Computed properties of Li2MgSn (P63/mmc)

This crystal was derived from Na2MgPb (P63/mmc) by replacing Na by Li, then replacing Pb by Sn.

PBEsol: plane-wave DFT (VASP), gave the structure
PET-MAD-S 1.6: machine-learned potential, relaxed for itself
r2SCAN: meta-GGA DFT (VASP), relaxed for itself

Computing times, on virtual CPUs of a shared server
Method | k-points | One run
PBEsol (VASP) | 8×8×4 | 86 s on 1 CPU
r2SCAN (VASP) | 8×8×4 | 2 min on 1 CPU
HSE06 (VASP) | 5×5×2 | 2 min on 6 CPUs
PET-MAD-S 1.6 | n/a | under 1 s on 1 CPU
One run is the wall time to compute the 8-atom cell from scratch, at fixed geometry with those k-points, plus any analysis of its bands, orbitals and charges, which differs between methods.

{"space_group": "P63/mmc (No. 194)", "abc_angstrom": [4.802, 4.802, 8.516], "angles": [90, 90, 120], "sites": [["Li", "4f", 0.6667, 0.3333, 0.0821], ["Mg", "2b", 0, 0, 0.25], ["Sn", "2c", 0.3333, 0.6667, 0.25]]}

At 0 K, PBEsol finds no imaginary vibration at the zone centre, though PET-MAD-S 1.6 finds it unstable, with imaginary vibration in a supercell of 64 atoms (down to 34i cm⁻¹).

Property | Method and value
Formation energy (eV/atom) | PBEsol gives −0.343, PET-MAD-S 1.6 gives −0.371, r2SCAN gives −0.360
Volume per atom (Å³) | PBEsol gives 21.26, PET-MAD-S 1.6 gives 21.60, r2SCAN gives 21.91
Bulk modulus (GPa) | PBEsol gives 32, PET-MAD-S 1.6 gives 32
Shear modulus (GPa) | PBEsol gives 24, PET-MAD-S 1.6 gives 23
Debye temperature from elasticity (K) | PBEsol gives 331, PET-MAD-S 1.6 gives 325
Highest TO phonon at Γ (cm⁻¹) | PBEsol gives 368, PET-MAD-S 1.6 gives 361

It has no band gap in PBEsol.

A sample of this composition has been made, with a cell that fits Fm-3m (quoted by Crystallography Open Database entry 1522680, from Z. Metallkd. 59, 414, 1968).